NbMoCo10 (R-3)

NbMoCo10 was built from NbMoAl10 (R-3; itself made from MoAl5 by substitution) by replacing Al by Co.

Quantum ESPRESSO relaxed the cell in PBEsol, with GBRV 1.5 ultrasoft PBEsol pseudopotentials, cutoffs of 50 Ry for the orbitals and 400 Ry for the density, and Gaussian smearing of 0.1 eV. That geometry also served for PW91 (GPAW). A copy was also relaxed with the machine-learned potential SevenNet-0.

Computing times, on virtual CPUs of a shared server
Method | k-points | One run
PBEsol (Quantum ESPRESSO) | 7×7×7 | 5.6 min on 16 CPUs
PW91 (GPAW) | 7×7×7 | not given
SevenNet-0 | n/a | under 1 s on 1 CPU
One run is the wall time to compute the 12-atom cell from scratch, at fixed geometry with those k-points, plus any analysis of its bands, orbitals and charges, which differs between methods.

The spins were started parallel, and another order may lie lower.

data_NbMoCo10
_symmetry_space_group_name_H-M 'R-3'
_symmetry_Int_Tables_number 148
_cell_length_a 4.358
_cell_length_b 4.358
_cell_length_c 24.434
_cell_angle_alpha 90
_cell_angle_beta 90
_cell_angle_gamma 120
loop_
_atom_site_label
_atom_site_fract_x
_atom_site_fract_y
_atom_site_fract_z
Co1 0 0 0.3367
Co2 0.0055 0.3233 0.2494
Co3 0 0 0.163
Nb1 0 0 0
Mo1 0 0 0.5

Property | PBEsol | SevenNet-0 | PW91
Formation energy (eV/atom) | 0.041 | −0.064 | n/a
Spin moment per atom (μB) | 0.91 | n/a | 0.80
Volume per atom (Å³) | 11.16 | 11.68 | n/a
Bulk modulus (GPa) | n/a | 194 | n/a

It has no band gap in PBEsol, and the states at the Fermi level are mainly Co d. In VASP, PBEsol gives a spin moment per atom of 0.81 μB. Local-orbital PBE in the program CP2K has no result, as it didn't converge within the allowed steps.

At 0 K, SevenNet-0 finds no imaginary vibration in a supercell of 48 atoms. In PBEsol it is unstable against its elements.